Monoclinic AlTaNb2W4 from first principles

AlTaNb2W4 was built from TiTaNb2W4 (C2/m; itself made from TaW by substitution) by replacing Ti by Al.

How was it computed?
VASP relaxed the cell in r2SCAN, with PBE PAW potentials (Al, Nb_sv, Ta_pv, W_sv), a 450 eV cutoff, Gaussian smearing of 0.1 eV. That geometry also served for RPA@r2SCAN (VASP). A copy was also relaxed with PBEsol (Quantum ESPRESSO) and the machine-learned potential PET-OMat-S.

Computing times, on virtual CPUs of a shared Intel Xeon server
Method | k-points | One run
r2SCAN (VASP) | 8×8×7 | not given
PBEsol (Quantum ESPRESSO) | 8×8×7 | 3.1 min on 16 CPUs
RPA@r2SCAN (VASP) | n/a | not given
PET-OMat-S | n/a | under 1 s on 1 CPU
One run is the wall time to compute the 8-atom cell from scratch, at fixed geometry with those k-points, plus any analysis of its bands, orbitals and charges, which differs between methods. The RPA's time for a cell covers about twenty starts of its program, on the primitive cell and several k-meshes, which count as one run.

The RPA's numerical error is about 5 meV per atom in a crystal with a clear gap and 15 in one without, or at times three times that, so it doesn't resolve smaller differences. The density of states is a broadened average over interpolated bands, and can be 20% or more from the value at the Fermi level itself.

Where are the atoms?
The crystal is monoclinic (C2/m). Its primitive cell in extended XYZ format, in Å:
8
Lattice="2.7743 -4.5407 0.0201 2.7743 4.5407 0.0201 -1.8638 0 5.2383" pbc="T T T"
Al 1.842 0 2.639
Nb 0 0 0
Nb -0.932 0 2.619
Ta 2.774 0 0.02
W 0.015 -2.241 3.93
W 0.015 2.241 3.93
W 3.669 2.241 1.349
W 3.669 -2.241 1.349

What does the calculation predict?
Method | Formation energy (eV/atom) | Volume per atom (Å³) | Bulk modulus (GPa) | Density of states at E_F (states/eV per atom)
r2SCAN | −0.053 | 16.54 | n/a | 0.49
PBEsol | −0.035 | 16.20 | n/a | 0.53
RPA@r2SCAN | −0.028 | n/a | n/a | n/a
PET-OMat-S | −0.019 | 16.79 | 223 | n/a

It has no band gap in r2SCAN, and the states at the Fermi level are mainly W d and Nb d.

What is known of its stability?
At 0 K, PET-OMat-S finds no imaginary vibration in a supercell of 64 atoms.